Relaxed structures: FeGa3

In FeGa3, one Fe atom in 8 was replaced by Rh or Os. All runs used one cell of 32 atoms, in which the atoms and the lattice relaxed.

FeGa3 (P42/mnm), relaxed in vdW-DF3-opt2 (Quantum ESPRESSO):
{"group": "P4_2/mnm", "cell": {"a": 6.197, "c": 6.506}, "sites": [["Fe", "4f", 0.1567, 0.1567, 0], ["Ga", "4c", 0, 0.5, 0], ["Ga", "8j", 0.1553, 0.8447, 0.2371]]}

FeGa3 (P42/mnm), relaxed in r2SCAN+SOC (our DFT code):
{"group": "P4_2/mnm", "cell": {"a": 6.184, "c": 6.496}, "sites": [["Fe", "4f", 0.157, 0.157, 0], ["Ga", "4c", 0, 0.5, 0], ["Ga", "8j", 0.1553, 0.8447, 0.2363]]}

FeGa3 (P42/mnm), relaxed in HISS (our DFT code):
{"group": "P4_2/mnm", "cell": {"a": 6.146, "c": 6.41}, "sites": [["Fe", "4f", 0.1565, 0.1565, 0], ["Ga", "4c", 0, 0.5, 0], ["Ga", "8j", 0.1541, 0.8459, 0.2368]]}

Rh substituting for Fe in FeGa3 (P42/mnm), 1 in 8, spin-polarized, relaxed in r2SCAN (our DFT code) (doubtful):
{"group": "Imm2", "cell": {"a": 8.796, "b": 13.051, "c": 8.811}, "sites": [["Fe", "2a", 0, 0, 0.1586], ["Fe", "2b", 0, 0.5, 0.1541], ["Fe", "2b", 0, 0.5, 0.8418], ["Fe", "8e", 0.1578, 0.2511, 0.4985], ["Ga", "4c", 0.2407, 0.5, 0.2526], ["Ga", "4c", 0.2493, 0, 0.2535], ["Ga", "4d", 0, 0.1327, 0.3438], ["Ga", "4d", 0, 0.1348, 0.6462], ["Ga", "4d", 0, 0.3663, 0.3421], ["Ga", "4d", 0, 0.369, 0.6527], ["Ga", "8e", 0.1556, 0.3813, 0.9987], ["Ga", "8e", 0.1568, 0.1203, 0.009], ["Ga", "8e", 0.2486, 0.2484, 0.7497], ["Rh", "2a", 0, 0, 0.8397]]}

Rh substituting for Fe in FeGa3 (P42/mnm), 1 in 8, spin-polarized, relaxed in PBEsol (our DFT code):
{"group": "Imm2", "cell": {"a": 8.786, "b": 12.955, "c": 8.782}, "sites": [["Fe", "2a", 0, 0, 0.8432], ["Fe", "2b", 0, 0.5, 0.1565], ["Fe", "2b", 0, 0.5, 0.8473], ["Fe", "8e", 0.156, 0.2509, 0.5015], ["Ga", "4c", 0.2412, 0.5, 0.7488], ["Ga", "4c", 0.2494, 0, 0.747], ["Ga", "4d", 0, 0.1322, 0.6574], ["Ga", "4d", 0, 0.1347, 0.3519], ["Ga", "4d", 0, 0.367, 0.6588], ["Ga", "4d", 0, 0.3699, 0.3463], ["Ga", "8e", 0.1556, 0.3808, 0.0018], ["Ga", "8e", 0.1575, 0.1207, 0.9908], ["Ga", "8e", 0.2471, 0.248, 0.2495], ["Rh", "2a", 0, 0, 0.1579]]}

Os substituting for Fe in FeGa3 (P42/mnm), 1 in 8, relaxed in r2SCAN (our DFT code):
{"group": "Imm2", "cell": {"a": 8.816, "b": 13.08, "c": 8.79}, "sites": [["Fe", "2a", 0, 0, 0.1622], ["Fe", "2b", 0, 0.5, 0.1542], ["Fe", "2b", 0, 0.5, 0.8419], ["Fe", "8e", 0.1571, 0.2503, 0.4989], ["Ga", "4c", 0.2409, 0.5, 0.2502], ["Ga", "4c", 0.2495, 0, 0.2527], ["Ga", "4d", 0, 0.1328, 0.3439], ["Ga", "4d", 0, 0.1356, 0.6492], ["Ga", "4d", 0, 0.3666, 0.3427], ["Ga", "4d", 0, 0.3688, 0.6534], ["Ga", "8e", 0.1553, 0.3815, 0.9981], ["Ga", "8e", 0.158, 0.1203, 0.007], ["Ga", "8e", 0.2491, 0.2491, 0.7495], ["Os", "2a", 0, 0, 0.8435]]}

Os substituting for Fe in FeGa3 (P42/mnm), 1 in 8, relaxed in PBEsol (our DFT code):
{"group": "Imm2", "cell": {"a": 8.804, "b": 13.006, "c": 8.774}, "sites": [["Fe", "2a", 0, 0, 0.8394], ["Fe", "2b", 0, 0.5, 0.1567], ["Fe", "2b", 0, 0.5, 0.8472], ["Fe", "8e", 0.1557, 0.2503, 0.5012], ["Ga", "4c", 0.241, 0.5, 0.7497], ["Ga", "4c", 0.2494, 0, 0.7472], ["Ga", "4d", 0, 0.1326, 0.6571], ["Ga", "4d", 0, 0.135, 0.3504], ["Ga", "4d", 0, 0.367, 0.6583], ["Ga", "4d", 0, 0.3692, 0.3458], ["Ga", "8e", 0.1561, 0.3811, 0.0018], ["Ga", "8e", 0.1589, 0.1206, 0.9931], ["Ga", "8e", 0.2485, 0.2488, 0.2502], ["Os", "2a", 0, 0, 0.1551]]}

Os substituting for Fe in FeGa3 (P42/mnm), 1 in 8, relaxed in vdW-DF3-opt2 (Quantum ESPRESSO):
{"group": "Imm2", "cell": {"a": 8.838, "b": 13.098, "c": 8.807}, "sites": [["Fe", "2a", 0, 0, 0.8381], ["Fe", "2b", 0, 0.5, 0.1578], ["Fe", "2b", 0, 0.5, 0.8464], ["Fe", "8e", 0.1567, 0.2503, 0.5011], ["Ga", "4c", 0.2405, 0.5, 0.7497], ["Ga", "4c", 0.2494, 0, 0.7474], ["Ga", "4d", 0, 0.1325, 0.6563], ["Ga", "4d", 0, 0.1351, 0.3511], ["Ga", "4d", 0, 0.3669, 0.6576], ["Ga", "4d", 0, 0.3692, 0.3465], ["Ga", "8e", 0.1555, 0.3811, 0.0019], ["Ga", "8e", 0.1583, 0.1207, 0.993], ["Ga", "8e", 0.2486, 0.2488, 0.2501], ["Os", "2a", 0, 0, 0.156]]}

Os substituting for Fe in FeGa3 (P42/mnm), 1 in 8, relaxed in r2SCAN+SOC (our DFT code):
{"group": "Imm2", "cell": {"a": 8.816, "b": 13.08, "c": 8.789}, "sites": [["Fe", "2a", 0, 0, 0.8378], ["Fe", "2b", 0, 0.5, 0.1581], ["Fe", "2b", 0, 0.5, 0.8458], ["Fe", "8e", 0.1571, 0.2503, 0.5011], ["Ga", "4c", 0.2408, 0.5, 0.7496], ["Ga", "4c", 0.2495, 0, 0.7474], ["Ga", "4d", 0, 0.1329, 0.6561], ["Ga", "4d", 0, 0.1356, 0.3508], ["Ga", "4d", 0, 0.3666, 0.6574], ["Ga", "4d", 0, 0.3687, 0.3466], ["Ga", "8e", 0.1554, 0.3816, 0.0019], ["Ga", "8e", 0.158, 0.1202, 0.993], ["Ga", "8e", 0.2491, 0.2491, 0.2505], ["Os", "2a", 0, 0, 0.1565]]}

Os substituting for Fe in FeGa3 (P42/mnm), 1 in 8, relaxed in HSE06 (our DFT code):
{"group": "Imm2", "cell": {"a": 8.816, "b": 13.018, "c": 8.801}, "sites": [["Fe", "2a", 0, 0, 0.8384], ["Fe", "2b", 0, 0.5, 0.1572], ["Fe", "2b", 0, 0.5, 0.8461], ["Fe", "8e", 0.1566, 0.2502, 0.501], ["Ga", "4c", 0.2416, 0.5, 0.7509], ["Ga", "4c", 0.2495, 0, 0.7473], ["Ga", "4d", 0, 0.1324, 0.6553], ["Ga", "4d", 0, 0.1355, 0.3514], ["Ga", "4d", 0, 0.3671, 0.6564], ["Ga", "4d", 0, 0.3692, 0.3473], ["Ga", "8e", 0.1546, 0.3812, 0.0019], ["Ga", "8e", 0.1577, 0.1206, 0.9931], ["Ga", "8e", 0.249, 0.2489, 0.2503], ["Os", "2a", 0, 0, 0.1559]]}

Os substituting for Fe in FeGa3 (P42/mnm), 1 in 8, relaxed in HISS (our DFT code):
{"group": "Imm2", "cell": {"a": 8.757, "b": 12.915, "c": 8.747}, "sites": [["Fe", "2a", 0, 0, 0.8385], ["Fe", "2b", 0, 0.5, 0.1572], ["Fe", "2b", 0, 0.5, 0.8463], ["Fe", "8e", 0.1566, 0.2502, 0.5011], ["Ga", "4c", 0.2415, 0.5, 0.7511], ["Ga", "4c", 0.2495, 0, 0.7471], ["Ga", "4d", 0, 0.1323, 0.6546], ["Ga", "4d", 0, 0.136, 0.3516], ["Ga", "4d", 0, 0.3669, 0.656], ["Ga", "4d", 0, 0.3692, 0.3481], ["Ga", "8e", 0.1542, 0.3814, 0.0021], ["Ga", "8e", 0.1574, 0.1207, 0.9925], ["Ga", "8e", 0.2491, 0.2489, 0.2506], ["Os", "2a", 0, 0, 0.156]]}
